Computed properties of Rb2ZrCl4Br2 (C2/m)

The starting structure is a calculated one from the Alexandria database (agm004565299).

Structure relaxed by HSE06 in our DFT code. Relaxed separately: r2SCAN (our DFT code), r2SCAN+SOC (our DFT code) and PBEsol (our DFT code).

Computing times, on virtual CPUs of a shared AMD EPYC server
Method | k-points | One run
HSE06 (our DFT code) | 4×4×4 | 58 s on 2 CPUs
HSE06 (VASP) | 2×2×2 | not given
PBEsol (our DFT code) | 4×4×4 | 25 s on 1 CPU
r2SCAN (our DFT code) | 4×4×4 | 46 s on 1 CPU
r2SCAN+SOC (our DFT code) | 4×4×4 | 49 s on 2 CPUs
HSEsol (VASP) | 2×2×2 | not given
One run is the wall time to compute the 9-atom cell from scratch, at fixed geometry with those k-points, plus any analysis of its bands, orbitals and charges, which differs between methods. Semilocal runs correct the energies, forces and stresses of HSE06 (VASP) and HSEsol (VASP) for a coarse k-mesh, and a single run's time leaves them out.

The formation energy's elemental references include the Br2 molecule.

The crystal is monoclinic (C2/m). Its primitive cell in POSCAR format:
Rb2ZrCl4Br2
1.0
6.5242 -3.7162 -0.032
6.5242 3.7162 -0.032
-4.2694 0 6.2274
Cl Br Rb Zr
4 2 2 1
Direct
0.7905 0.2584 0.7958
0.2095 0.7416 0.2042
0.7416 0.2095 0.2042
0.2584 0.7905 0.7958
0.2436 0.2436 0.2898
0.7564 0.7564 0.7102
0.2503 0.2503 0.7677
0.7497 0.7497 0.2323
0 0 0

Zr has 2 Br at 2.64 and 4 Cl at 2.46 Å.

Band gap (eV): HSE06 gives 4.55, r2SCAN gives 3.56, r2SCAN+SOC gives 3.42, PBEsol gives 3.13
Formation energy (eV/atom): HSE06 gives −2.037, r2SCAN gives −2.186, r2SCAN+SOC gives −2.185, PBEsol gives −1.948
Volume per atom (Å³): HSE06 gives 33.44, r2SCAN gives 31.55, r2SCAN+SOC gives 31.52, PBEsol gives 30.55
Harmonic-mean hole mass (m_e): r2SCAN+SOC gives 1.60
Highest TO phonon at Γ (cm⁻¹): PBEsol gives 308

In HSE06 the gap is direct; the valence edge is mainly Br p and Cl p; the conduction edge is mainly Zr d. Local-orbital LDA in the program CP2K disagrees on the harmonic-mean hole mass, giving 2.75 m_e.

At 0 K, PBEsol finds a vibration that is very soft or unstable. The machine-learned potential PET-OMAD-S+D3(BJ) relaxes the crystal into a higher symmetry, or very nearly so.